Relaxed structures: HfNi2Si2

In HfNi2Si2, every Ni atom was replaced by Co or Pd. Each began in the structure of HfNi2Si2, and the atoms and the lattice relaxed within its symmetry.

HfNi2Si2 (I4/mmm), relaxed in PBEsol (VASP):
{"group": "I4/mmm", "cell": {"a": 3.711, "c": 9.604}, "sites": [["Hf", "2a", 0, 0, 0], ["Ni", "4d", 0, 0.5, 0.25], ["Si", "4e", 0, 0, 0.3807]]}

HfNi2Si2 (I4/mmm), relaxed in rSCAN (VASP):
{"group": "I4/mmm", "cell": {"a": 3.723, "c": 9.603}, "sites": [["Hf", "2a", 0, 0, 0], ["Ni", "4d", 0, 0.5, 0.25], ["Si", "4e", 0, 0, 0.3806]]}

HfCo2Si2 (I4/mmm), relaxed in LDA (Quantum ESPRESSO):
{"group": "I4/mmm", "cell": {"a": 3.661, "c": 9.43}, "sites": [["Co", "4d", 0, 0.5, 0.25], ["Hf", "2a", 0, 0, 0], ["Si", "4e", 0, 0, 0.3781]]}

HfCo2Si2 (I4/mmm), relaxed in rSCAN (VASP):
{"group": "I4/mmm", "cell": {"a": 3.698, "c": 9.526}, "sites": [["Co", "4d", 0, 0.5, 0.25], ["Hf", "2a", 0, 0, 0], ["Si", "4e", 0, 0, 0.3784]]}

HfPd2Si2 (I4/mmm), relaxed in LDA (Quantum ESPRESSO):
{"group": "I4/mmm", "cell": {"a": 3.862, "c": 10.102}, "sites": [["Hf", "2a", 0, 0, 0], ["Pd", "4d", 0, 0.5, 0.25], ["Si", "4e", 0, 0, 0.3896]]}

HfPd2Si2 (I4/mmm), held on the lattice of HfNi2Si2, relaxed in PBEsol (VASP):
{"group": "I4/mmm", "cell": {"a": 3.711, "c": 9.604}, "sites": [["Hf", "2a", 0, 0, 0], ["Pd", "4d", 0, 0.5, 0.25], ["Si", "4e", 0, 0, 0.3906]]}

HfPd2Si2 (I4/mmm), held on the lattice of HfNi2Si2, relaxed in LDA (Quantum ESPRESSO):
{"group": "I4/mmm", "cell": {"a": 3.682, "c": 9.522}, "sites": [["Hf", "2a", 0, 0, 0], ["Pd", "4d", 0, 0.5, 0.25], ["Si", "4e", 0, 0, 0.3907]]}
